Relaxed structures: CoIr2

Films of CoIr2 with (0001) faces were cut to different thicknesses. Each has the bulk's composition, and bare surfaces. Indices refer to the conventional cell of the ordered crystal (P-3m1). On the cubic axes of the simpler crystal in which Co and Ir aren't told apart, (0001) is of the type {111}. The in-plane lattice was held at the bulk's, and all atoms relaxed.

The (0001) surface of CoIr2 (P-3m1), 6.4 Å film, spin-polarized, relaxed in PBEsol (VASP):
3
Lattice="2.6641 0 0 -1.3321 2.3072 0 0 0 17.0946" pbc="T T F"
Ir 0 1.538 6.53
Co 0 0 8.547
Ir 1.332 0.769 10.565

The (0001) surface of CoIr2 (P-3m1), 12.7 Å film, spin-polarized, relaxed in PBEsol (VASP):
6
Lattice="2.6641 0 0 -1.3321 2.3072 0 0 0 23.4517" pbc="T T F"
Ir 0 1.538 6.54
Co 0 0 8.545
Ir 1.332 0.769 10.599
Ir 0 1.538 12.853
Co 0 0 14.907
Ir 1.332 0.769 16.912

The (0001) surface of CoIr2 (P-3m1), 19.1 Å film, spin-polarized, relaxed in PBEsol (VASP):
9
Lattice="2.6641 0 0 -1.3321 2.3072 0 0 0 29.8087" pbc="T T F"
Ir 0 1.538 6.546
Co 0 0 8.55
Ir 1.332 0.769 10.601
Ir 0 1.538 12.858
Co 0 0 14.904
Ir 1.332 0.769 16.951
Ir 0 1.538 19.208
Co 0 0 21.259
Ir 1.332 0.769 23.263
